YSc5SiSe3S2 (Cm)

YSc5SiSe3S2 was built from Y6SiSe3S2 (C2/m) by replacing 83.3% of the Y by Sc in an ordered pattern.

Structure relaxed by r2SCAN in the program VASP. Relaxed separately: PBEsol (GPAW) and the machine-learned potential PET-MAD-S 1.6.

Computing times, on virtual CPUs of a shared Intel Xeon server
Method | k-points | One run
r2SCAN (VASP) | 6×6×5 | not given
PBEsol (GPAW) | 6×6×5 | 26 min on 4 CPUs
PET-MAD-S 1.6 | n/a | under 1 s on 1 CPU
One run is the wall time to compute the 12-atom cell from scratch, at fixed geometry with those k-points, plus any analysis of its bands, orbitals and charges, which differs between methods.

The formation energy's elemental references include the S8 molecule. The density of states is a broadened average over interpolated bands, and can be 20% or more from the value at the Fermi level itself.

data_YSc5SiSe3S2
_symmetry_space_group_name_H-M 'Cm'
_symmetry_Int_Tables_number 8
_cell_length_a 6.645
_cell_length_b 11.511
_cell_length_c 6.744
_cell_angle_alpha 90
_cell_angle_beta 109.3
_cell_angle_gamma 90
loop_
_atom_site_label
_atom_site_fract_x
_atom_site_fract_y
_atom_site_fract_z
Si1 0.9948 0 0.0038
S1 0.005 0.3297 0.0056
Se1 0.5084 0 0.4951
Se2 0.4935 0.3272 0.4951
Sc1 0.746 0 0.2282
Y1 0.2538 0 0.7641
Sc2 0.2606 0.3359 0.7756
Sc3 0.2394 0.1619 0.2281

Property | Method and value
Formation energy (eV/atom) | r2SCAN gives −1.824, PBEsol gives −1.701, PET-MAD-S 1.6 gives −1.829
Volume per atom (Å³) | r2SCAN gives 20.29, PBEsol gives 19.44, PET-MAD-S 1.6 gives 20.18
Bulk modulus (GPa) | PET-MAD-S 1.6 gives 82
Density of states within 0.4 eV of E_F (states/eV per atom) | r2SCAN gives 0.44, PBEsol gives 0.44

It has no band gap in r2SCAN, and the states at the Fermi level are mainly Sc d.

At 0 K, PET-MAD-S 1.6 finds no imaginary vibration at the zone centre.